Relaxed structures: LaYAg2

Superlattices of LaYAg2 and AlYAg2 were built with (001) interfaces. Each has n planes of La and then n of Al, and n was varied. Each stands free: its atoms and lattice relaxed, so the two kinds of layer share one in-plane lattice. The two pure crystals are given unstrained, in the same structure.

LaYAg2 (Fm-3m), relaxed in PBEsol (VASP):
{"group": "Fm-3m", "cell": {"a": 7.346}, "sites": [["Ag", "8c", 0.25, 0.25, 0.25], ["La", "4a", 0, 0, 0], ["Y", "4b", 0, 0, 0.5]]}

LaAlY2Ag4 (P4/mmm), 1 + 1 superlattice, unstable to distortion according to a learned potential, relaxed in PBEsol (VASP):
{"group": "P4/mmm", "cell": {"a": 4.726, "c": 7.769}, "sites": [["Ag", "4i", 0, 0.5, 0.2234], ["Al", "1a", 0, 0, 0], ["La", "1d", 0.5, 0.5, 0.5], ["Y", "1b", 0, 0, 0.5], ["Y", "1c", 0.5, 0.5, 0]]}

LaAlY2Ag4 (P4/nmm), 2 + 2 superlattice, unstable to distortion according to a learned potential, relaxed in PBEsol (VASP):
{"group": "P4/nmm", "origin": 2, "cell": {"a": 4.887, "c": 14.673}, "sites": [["Ag", "2a", 0.25, 0.75, 0], ["Ag", "2b", 0.25, 0.75, 0.5], ["Ag", "4f", 0.25, 0.75, 0.2207], ["Al", "2c", 0.25, 0.25, 0.1131], ["La", "2c", 0.25, 0.25, 0.625], ["Y", "2c", 0.25, 0.25, 0.3447], ["Y", "2c", 0.25, 0.25, 0.8906]]}

AlYAg2 (Fm-3m), relaxed in r2SCAN (VASP):
{"group": "Fm-3m", "cell": {"a": 6.797}, "sites": [["Ag", "8c", 0.25, 0.25, 0.25], ["Al", "4a", 0, 0, 0], ["Y", "4b", 0, 0, 0.5]]}
